Relaxed structures: Sn2Ge5

In Sn2Ge5, one Ge atom in 20 (site 2 of 5) was replaced by Si, P or Sb. All runs used one cell of 28 atoms, in which the atoms and the lattice relaxed.

Sn2Ge5 (P-1), relaxed in HSE06 (our DFT code):
{"group": "P-1", "cell": {"a": 4.188, "b": 5.947, "c": 15.142, "alpha": 101.32, "beta": 97.95, "gamma": 90.01}, "sites": [["Ge", "2i", 0.0368, 0.1382, 0.0738], ["Ge", "2i", 0.107, 0.9743, 0.2139], ["Ge", "2i", 0.1716, 0.3077, 0.3434], ["Ge", "2i", 0.3251, 0.4567, 0.6503], ["Ge", "2i", 0.3894, 0.2542, 0.7787], ["Sn", "2i", 0.2483, 0.1494, 0.4965], ["Sn", "2i", 0.4607, 0.5947, 0.9216]]}

Sn2Ge5 (P-1), relaxed in LDA (CP2K):
{"group": "P-1", "cell": {"a": 4.114, "b": 5.844, "c": 14.879, "alpha": 101.29, "beta": 97.94, "gamma": 90.01}, "sites": [["Ge", "2i", 0.0369, 0.1383, 0.0738], ["Ge", "2i", 0.1068, 0.9745, 0.2139], ["Ge", "2i", 0.1718, 0.3073, 0.3435], ["Ge", "2i", 0.3252, 0.4565, 0.6502], ["Ge", "2i", 0.3894, 0.2541, 0.7788], ["Sn", "2i", 0.2483, 0.1488, 0.4966], ["Sn", "2i", 0.4609, 0.594, 0.9217]]}

Si substituting for Ge (site 2 of 5) in Sn2Ge5 (P-1), 1 in 20, relaxed in r2SCAN (our DFT code):
28
Lattice="-1.1748 -4.1744 5.8211 1.1749 -4.1762 -5.8223 14.9589 2.0876 -0.0038" pbc="T T T"
Ge 2.091 -4.176 -5.026
Ge 5.935 -4.176 -4.031
Ge 10.382 -4.175 -3.165
Ge 5.763 -2.087 -2.659
Sn 14.248 -4.176 -2.366
Sn 14.246 0.001 -2.366
Ge 10.197 -2.088 -1.795
Ge 3.614 -6.263 -1.475
Ge 3.607 -2.087 -1.477
Sn 7.733 -6.263 -0.874
Sn 7.714 -2.087 -0.88
Ge 14.018 -2.088 -0.807
Ge 3.231 -4.175 -0.15
Ge 3.213 -0.001 -0.149
Si 11.727 -6.263 0.139
Ge 11.733 -2.087 0.146
Ge 0.944 -4.175 0.799
Sn 7.256 -4.173 0.88
Sn 7.248 -0.003 0.881
Ge 11.355 -4.209 1.446
Ge 11.354 0.033 1.447
Ge 4.772 -4.174 1.791
Sn 0.693 -6.261 2.36
Sn 0.697 -2.09 2.362
Ge 9.21 -4.175 2.657
Ge 4.6 -2.088 3.169
Ge 9.054 -2.088 4.048
Ge 12.79 -2.088 5.023

Si substituting for Ge (site 2 of 5) in Sn2Ge5 (P-1), 1 in 20, relaxed in PBEsol (our DFT code):
28
Lattice="-1.1784 -4.1582 5.8254 1.1772 -4.1536 -5.8224 14.9563 2.0801 -0.0131" pbc="T T T"
Ge 2.091 -4.154 -5.032
Ge 5.929 -4.154 -4.032
Ge 10.379 -4.153 -3.172
Ge 5.766 -2.075 -2.659
Sn 14.243 -4.155 -2.384
Sn 14.241 0.003 -2.386
Ge 10.201 -2.075 -1.801
Ge 3.62 -6.234 -1.47
Ge 3.612 -2.077 -1.475
Sn 7.743 -6.233 -0.881
Sn 7.721 -2.077 -0.888
Ge 14.014 -2.076 -0.808
Ge 3.228 -4.155 -0.148
Ge 3.207 0 -0.15
Si 11.726 -6.232 0.136
Ge 11.733 -2.076 0.141
Ge 0.944 -4.156 0.796
Sn 7.246 -4.153 0.886
Sn 7.238 0 0.883
Ge 11.346 -4.189 1.437
Ge 11.345 0.036 1.435
Ge 4.764 -4.156 1.793
Sn 0.691 -6.232 2.375
Sn 0.697 -2.08 2.376
Ge 9.205 -4.156 2.653
Ge 4.602 -2.079 3.171
Ge 9.059 -2.078 4.044
Ge 12.781 -2.078 5.023

Si substituting for Ge (site 2 of 5) in Sn2Ge5 (P-1), 1 in 20, relaxed in HSE06 (our DFT code):
28
Lattice="-1.1753 -4.1788 5.8182 1.1753 -4.1798 -5.8189 14.967 2.0896 -0.0035" pbc="T T T"
Ge 2.09 -4.18 -5.019
Ge 5.946 -4.18 -4.028
Ge 10.384 -4.179 -3.164
Ge 5.77 -2.089 -2.656
Sn 14.258 -4.18 -2.366
Sn 14.256 0.001 -2.366
Ge 10.194 -2.09 -1.795
Ge 3.615 -6.27 -1.476
Ge 3.607 -2.089 -1.478
Sn 7.735 -6.269 -0.865
Sn 7.715 -2.089 -0.873
Ge 14.027 -2.09 -0.809
Ge 3.233 -4.179 -0.147
Ge 3.215 -0.001 -0.147
Si 11.733 -6.269 0.138
Ge 11.739 -2.089 0.145
Ge 0.943 -4.179 0.803
Sn 7.264 -4.177 0.874
Sn 7.256 -0.003 0.874
Ge 11.362 -4.212 1.447
Ge 11.361 0.033 1.448
Ge 4.783 -4.178 1.791
Sn 0.69 -6.267 2.36
Sn 0.695 -2.092 2.363
Ge 9.212 -4.179 2.656
Ge 4.607 -2.09 3.168
Ge 9.052 -2.09 4.045
Ge 12.798 -2.09 5.017

Si substituting for Ge (site 2 of 5) in Sn2Ge5 (P-1), 1 in 20, relaxed in LDA (CP2K):
28
Lattice="-1.1538 -4.1071 5.7185 1.1536 -4.1084 -5.7194 14.7082 2.0544 -0.0001" pbc="T T T"
Ge 2.055 -4.108 -4.93
Ge 5.842 -4.107 -3.958
Ge 10.199 -4.106 -3.108
Ge 5.672 -2.053 -2.607
Sn 14.014 -4.108 -2.326
Sn 14.013 0.001 -2.326
Ge 10.016 -2.053 -1.76
Ge 3.546 -2.053 -1.451
Ge 3.552 -6.162 -1.449
Sn 7.598 -6.164 -0.847
Sn 7.58 -2.05 -0.85
Ge 13.784 -2.053 -0.795
Ge 3.176 -4.108 -0.145
Ge 3.16 -0.001 -0.143
Si 11.531 -6.161 0.139
Ge 11.537 -2.053 0.145
Ge 0.926 -4.107 0.791
Sn 7.138 -4.107 0.853
Sn 7.13 0 0.858
Ge 11.164 -4.137 1.426
Ge 11.163 0.029 1.428
Ge 4.7 -4.107 1.759
Sn 0.678 -6.16 2.324
Sn 0.682 -2.056 2.326
Ge 9.048 -4.108 2.609
Ge 4.529 -2.055 3.115
Ge 8.892 -2.054 3.976
Ge 12.585 -2.054 4.932

P substituting for Ge (site 2 of 5) in Sn2Ge5 (P-1), 1 in 20, relaxed in r2SCAN (our DFT code):
28
Lattice="-1.1696 -4.2167 5.7919 1.1677 -4.2071 -5.7854 14.9939 2.1092 0.0172" pbc="T T T"
Ge 2.058 -4.211 -4.972
Ge 5.93 -4.212 -3.978
Ge 10.408 -4.184 -3.138
Ge 5.769 -2.1 -2.633
Sn 14.271 -4.186 -2.343
Sn 14.269 -0.018 -2.344
Ge 10.212 -2.102 -1.777
Ge 3.627 -6.32 -1.435
Ge 3.614 -2.101 -1.446
Sn 7.725 -2.102 -0.856
Sn 7.754 -6.321 -0.814
Ge 14.057 -2.102 -0.775
Ge 3.247 -4.209 -0.134
Ge 3.203 0 -0.132
Ge 11.765 -2.103 0.139
P 11.744 -6.317 0.155
Ge 0.957 -4.211 0.807
Sn 7.274 -4.194 0.889
Sn 7.255 -0.015 0.889
Ge 11.391 -4.228 1.426
Ge 11.388 0.018 1.425
Ge 4.788 -4.21 1.81
Sn 0.702 -6.305 2.364
Sn 0.712 -2.119 2.368
Ge 9.247 -4.236 2.654
Ge 4.624 -2.109 3.174
Ge 9.092 -2.104 4.02
Ge 12.804 -2.105 4.987

P substituting for Ge (site 2 of 5) in Sn2Ge5 (P-1), 1 in 20, relaxed in PBEsol (our DFT code):
28
Lattice="-1.1657 -4.2024 5.7817 1.1634 -4.1949 -5.7767 14.9685 2.1034 0.023" pbc="T T T"
Ge 2.041 -4.199 -4.964
Ge 5.905 -4.2 -3.97
Ge 10.386 -4.167 -3.133
Ge 5.761 -2.093 -2.623
Sn 14.241 -4.171 -2.339
Sn 14.238 -0.019 -2.34
Ge 10.203 -2.094 -1.771
Ge 3.624 -6.301 -1.427
Ge 3.608 -2.093 -1.438
Sn 7.722 -2.094 -0.859
Sn 7.761 -6.301 -0.818
Ge 14.037 -2.095 -0.766
Ge 3.238 -4.196 -0.134
Ge 3.185 0 -0.129
Ge 11.75 -2.095 0.146
P 11.726 -6.297 0.156
Ge 0.955 -4.197 0.808
Sn 7.255 -4.179 0.896
Sn 7.232 -0.015 0.899
Ge 11.371 -4.221 1.418
Ge 11.368 0.027 1.419
Ge 4.774 -4.195 1.809
Sn 0.702 -6.286 2.365
Sn 0.714 -2.112 2.372
Ge 9.231 -4.223 2.65
Ge 4.626 -2.102 3.178
Ge 9.097 -2.096 4.01
Ge 12.779 -2.097 4.98

P substituting for Ge (site 2 of 5) in Sn2Ge5 (P-1), 1 in 20, relaxed in HSE06 (our DFT code):
28
Lattice="-1.1699 -4.2173 5.7947 1.1682 -4.2085 -5.7885 14.9997 2.1093 0.0174" pbc="T T T"
Ge 2.054 -4.212 -4.97
Ge 5.938 -4.213 -3.979
Ge 10.412 -4.185 -3.141
Ge 5.774 -2.101 -2.632
Sn 14.277 -4.187 -2.346
Sn 14.274 -0.019 -2.347
Ge 10.21 -2.103 -1.778
Ge 3.625 -6.322 -1.438
Ge 3.611 -2.102 -1.449
Sn 7.726 -2.103 -0.853
Sn 7.757 -6.322 -0.81
Ge 14.065 -2.103 -0.779
Ge 3.248 -4.21 -0.132
Ge 3.203 0 -0.13
Ge 11.771 -2.104 0.136
P 11.749 -6.318 0.153
Ge 0.955 -4.212 0.811
Sn 7.28 -4.194 0.887
Sn 7.261 -0.016 0.887
Ge 11.399 -4.231 1.425
Ge 11.397 0.02 1.425
Ge 4.797 -4.211 1.811
Sn 0.698 -6.307 2.367
Sn 0.708 -2.12 2.371
Ge 9.25 -4.237 2.654
Ge 4.63 -2.109 3.179
Ge 9.094 -2.105 4.023
Ge 12.807 -2.106 4.985

P substituting for Ge (site 2 of 5) in Sn2Ge5 (P-1), 1 in 20, relaxed in LDA (CP2K):
28
Lattice="-1.1448 -4.1526 5.6812 1.1428 -4.1428 -5.6745 14.7298 2.0774 0.0278" pbc="T T T"
Ge 2.017 -4.146 -4.867
Ge 5.83 -4.147 -3.898
Ge 10.215 -4.116 -3.069
Ge 5.672 -2.067 -2.577
Sn 14.021 -4.121 -2.289
Sn 14.018 -0.019 -2.292
Ge 10.023 -2.069 -1.735
Ge 3.561 -6.223 -1.406
Ge 3.547 -2.07 -1.416
Sn 7.617 -6.223 -0.785
Sn 7.585 -2.07 -0.821
Ge 13.811 -2.07 -0.755
Ge 3.189 -4.145 -0.129
Ge 3.147 0 -0.127
Ge 11.557 -2.071 0.145
P 11.536 -6.22 0.163
Ge 0.937 -4.147 0.8
Sn 7.15 -4.131 0.866
Sn 7.134 -0.013 0.865
Ge 11.191 -4.16 1.409
Ge 11.189 0.015 1.409
Ge 4.711 -4.147 1.778
Sn 0.685 -6.209 2.324
Sn 0.696 -2.087 2.327
Ge 9.078 -4.174 2.611
Ge 4.552 -2.077 3.117
Ge 8.93 -2.072 3.941
Ge 12.591 -2.073 4.893

Sb substituting for Ge (site 2 of 5) in Sn2Ge5 (P-1), 1 in 20, relaxed in r2SCAN (our DFT code):
28
Lattice="-1.1784 -4.2439 5.8573 1.1765 -4.2351 -5.8513 15.1305 2.1231 0.0223" pbc="T T T"
Ge 2.214 -4.236 -5.008
Ge 6.013 -4.235 -4.035
Ge 10.429 -4.218 -3.164
Ge 5.822 -2.116 -2.679
Sn 14.462 -4.213 -2.341
Sn 14.467 -0.019 -2.346
Ge 10.271 -2.114 -1.787
Ge 3.646 -6.356 -1.473
Ge 3.662 -2.12 -1.475
Sn 7.708 -6.357 -0.851
Sn 7.771 -2.12 -0.869
Ge 14.186 -2.114 -0.765
Ge 3.313 0.001 -0.152
Ge 3.276 -4.237 -0.15
Ge 11.86 -2.119 0.136
Sb 11.862 -6.357 0.19
Ge 0.974 -4.241 0.81
Sn 7.304 -4.228 0.869
Sn 7.319 -0.008 0.866
Ge 11.456 -4.097 1.604
Ge 11.459 -0.139 1.6
Ge 4.815 -4.242 1.815
Sn 0.75 -6.352 2.375
Sn 0.742 -2.127 2.369
Ge 9.246 -4.257 2.687
Ge 4.619 -2.121 3.165
Ge 8.981 -2.12 3.972
Ge 13.173 -2.12 5.035

Sb substituting for Ge (site 2 of 5) in Sn2Ge5 (P-1), 1 in 20, relaxed in PBEsol (our DFT code):
28
Lattice="-1.1754 -4.2353 5.8453 1.1725 -4.2226 -5.8366 15.1032 2.1195 0.0252" pbc="T T T"
Ge 2.207 -4.224 -4.992
Ge 5.993 -4.223 -4.021
Ge 10.404 -4.202 -3.156
Ge 5.813 -2.108 -2.669
Sn 14.433 -4.199 -2.336
Sn 14.438 -0.018 -2.342
Ge 10.256 -2.106 -1.781
Ge 3.641 -6.34 -1.461
Ge 3.657 -2.114 -1.464
Sn 7.763 -2.115 -0.868
Sn 7.701 -6.342 -0.848
Ge 14.163 -2.106 -0.759
Ge 3.303 0.002 -0.151
Ge 3.268 -4.226 -0.148
Ge 11.843 -2.113 0.135
Sb 11.843 -6.341 0.193
Ge 0.973 -4.231 0.811
Sn 7.282 -4.216 0.873
Sn 7.298 -0.009 0.869
Ge 11.433 -4.087 1.6
Ge 11.436 -0.137 1.595
Ge 4.799 -4.232 1.815
Sn 0.751 -6.336 2.377
Sn 0.744 -2.122 2.37
Ge 9.224 -4.248 2.681
Ge 4.615 -2.116 3.162
Ge 8.974 -2.113 3.963
Ge 13.151 -2.114 5.025

Sb substituting for Ge (site 2 of 5) in Sn2Ge5 (P-1), 1 in 20, relaxed in HSE06 (our DFT code):
28
Lattice="-1.1779 -4.2447 5.8594 1.1766 -4.2377 -5.8546 15.1348 2.1229 0.0241" pbc="T T T"
Ge 2.208 -4.238 -5.006
Ge 6.019 -4.238 -4.036
Ge 10.432 -4.22 -3.167
Ge 5.826 -2.117 -2.678
Sn 14.467 -4.216 -2.343
Sn 14.471 -0.02 -2.347
Ge 10.268 -2.116 -1.787
Ge 3.645 -6.36 -1.476
Ge 3.66 -2.121 -1.477
Sn 7.771 -2.121 -0.865
Sn 7.712 -6.36 -0.848
Ge 14.193 -2.117 -0.768
Ge 3.278 -4.239 -0.148
Ge 3.311 0.001 -0.149
Ge 11.865 -2.12 0.134
Sb 11.864 -6.361 0.188
Ge 0.973 -4.242 0.814
Sn 7.311 -4.23 0.867
Sn 7.324 -0.008 0.865
Ge 11.465 -4.104 1.602
Ge 11.467 -0.135 1.599
Ge 4.823 -4.243 1.816
Sn 0.747 -6.355 2.378
Sn 0.739 -2.128 2.373
Ge 9.25 -4.26 2.687
Ge 4.625 -2.122 3.169
Ge 8.985 -2.121 3.976
Ge 13.171 -2.121 5.036

Sb substituting for Ge (site 2 of 5) in Sn2Ge5 (P-1), 1 in 20, relaxed in LDA (CP2K):
28
Lattice="-1.1536 -4.1814 5.7385 1.1523 -4.1754 -5.7344 14.8598 2.0914 0.0313" pbc="T T T"
Ge 2.171 -4.176 -4.898
Ge 5.911 -4.175 -3.95
Ge 10.235 -4.16 -3.094
Ge 5.724 -2.086 -2.621
Sn 14.205 -4.157 -2.29
Sn 14.21 -0.017 -2.294
Ge 10.082 -2.086 -1.751
Ge 3.577 -6.266 -1.442
Ge 3.595 -2.089 -1.442
Sn 7.566 -6.266 -0.819
Sn 7.631 -2.089 -0.836
Ge 13.936 -2.086 -0.752
Ge 3.219 -4.177 -0.147
Ge 3.255 0.001 -0.146
Ge 11.65 -2.088 0.134
Sb 11.645 -6.266 0.198
Ge 0.956 -4.179 0.8
Sn 7.18 -4.168 0.843
Sn 7.194 -0.008 0.842
Ge 11.253 -4.029 1.577
Ge 11.255 -0.147 1.575
Ge 4.737 -4.18 1.782
Sn 0.733 -6.26 2.329
Sn 0.724 -2.096 2.324
Ge 9.076 -4.195 2.639
Ge 4.543 -2.09 3.105
Ge 8.813 -2.089 3.892
Ge 12.944 -2.09 4.936
